Computed properties of VTi3C4 (I4/mmm)

VTi3C4 was modelled from WTi3C4 (I4/mmm) by replacing W by V.

r2SCAN: meta-GGA DFT (our DFT code), gave the structure
HSE06: hybrid DFT (our DFT code), relaxed for itself
PBEsol: plane-wave DFT (our DFT code), relaxed for itself

Computing times, on virtual CPUs of a shared AMD EPYC server
Method | k-points | One run
r2SCAN (our DFT code) | 12×12×12 | 49 s on 1 CPU
PBEsol (our DFT code) | 12×12×12 | 28 s on 1 CPU
mBEEF (VASP) | 12×12×12 | not given
r2SCAN+SOC (our DFT code) | 12×12×12 | 76 s on 2 CPUs
HSE06 (our DFT code) | 10×10×10 | 70 s on 8 CPUs
One run is the wall time to compute the 8-atom cell from scratch, at fixed geometry with those k-points, plus any analysis of its bands, orbitals and charges, which differs between methods.

The formation energy's elemental references include diamond-cubic C. The resistivity is only the part that phonons cause in a perfect, ordered crystal, by the Boltzmann equation with harmonic phonons and no thermal expansion. In tests, half of 74 compounds measured 1.1 to 2 times r2SCAN's value, or 1.2 to 2.1 times PBEsol's, in part from their defects. A quarter measured more, carbides often several times as much, and a few about a third less than was computed. The mean over directions is the inverse of the mean conductivity, and is near a polycrystal's value. HSE06 tends to make a metal's bands too wide and its moments too large, so a GGA is often nearer to measurement.

The crystal is tetragonal (I4/mmm). Its primitive cell in fractional coordinates:
a, b, c = 5.237, 5.237, 5.237 Å; α, β, γ = 131.75°, 131.75°, 70.62°
C 0.5 0 0.5
C 0 0.5 0.5
C 0.2525 0.2525 0
C 0.7475 0.7475 0
Ti 0 0 0
Ti 0.75 0.25 0.5
Ti 0.25 0.75 0.5
V 0.5 0.5 0

At 0 K, r2SCAN finds no imaginary vibration in a supercell of 512 atoms.

Formation energy (eV/atom): r2SCAN gives −0.928, HSE06 gives −0.910, PBEsol gives −0.829
Volume per atom (Å³): r2SCAN gives 9.79, HSE06 gives 9.60, PBEsol gives 9.57
Resistivity from phonons at 300 K (mean over directions), in μΩ cm: r2SCAN gives 30.3, PBEsol gives 25.8
Bulk modulus (GPa): HSE06 gives 294, PBEsol gives 283

It has no band gap in r2SCAN, and the states at the Fermi level are mainly Ti d and V d. It has none in HSE06 either.